Relaxed structures: InNbC2

In InNbC2, one C atom in 16 (next to 3 In and 1 Nb) was replaced by N or P. All runs used one cell of 32 atoms, in which the atoms and the lattice relaxed.

N substituting for C (next to 3 In and 1 Nb) in InNbC2 (P63mc), 1 in 16, relaxed in PBEsol (Quantum ESPRESSO):
{"group": "P3m1", "cell": {"a": 7.035, "c": 11.289}, "sites": [["C", "1b", "1/3", "2/3", 0.2628], ["C", "1c", "2/3", "1/3", 0.4859], ["C", "1c", "2/3", "1/3", 0.9864], ["C", "3d", 0.1644, 0.3289, 0.9862], ["C", "3d", 0.1666, 0.3331, 0.4876], ["C", "3d", 0.3334, 0.1667, 0.2635], ["C", "3d", 0.5008, 0.0015, 0.7635], ["In", "1c", "2/3", "1/3", 0.1914], ["In", "1c", "2/3", "1/3", 0.6892], ["In", "3d", 0.1662, 0.3325, 0.1912], ["In", "3d", 0.1693, 0.3385, 0.6894], ["N", "1a", 0, 0, 0.7615], ["Nb", "1a", 0, 0, 0.9327], ["Nb", "1b", "1/3", "2/3", 0.4352], ["Nb", "3d", 0.3336, 0.1668, 0.4359], ["Nb", "3d", 0.5005, 0.001, 0.9369]]}

P substituting for C (next to 3 In and 1 Nb) in InNbC2 (P63mc), 1 in 16, relaxed in PBEsol (Quantum ESPRESSO):
{"group": "P3m1", "cell": {"a": 7.101, "c": 11.41}, "sites": [["C", "1b", "1/3", "2/3", 0.2596], ["C", "1c", "2/3", "1/3", 0.4859], ["C", "1c", "2/3", "1/3", 0.9853], ["C", "3d", 0.0008, 0.5004, 0.7657], ["C", "3d", 0.1676, 0.3352, 0.4791], ["C", "3d", 0.1679, 0.3358, 0.9879], ["C", "3d", 0.3371, 0.1686, 0.2641], ["In", "1c", "2/3", "1/3", 0.1894], ["In", "1c", "2/3", "1/3", 0.6956], ["In", "3d", 0.1658, 0.3317, 0.1957], ["In", "3d", 0.1829, 0.3658, 0.6778], ["Nb", "1a", 0, 0, 0.9687], ["Nb", "1b", "1/3", "2/3", 0.4317], ["Nb", "3d", 0.3359, 0.168, 0.4351], ["Nb", "3d", 0.5, 0, 0.9374], ["P", "1a", 0, 0, 0.763]]}
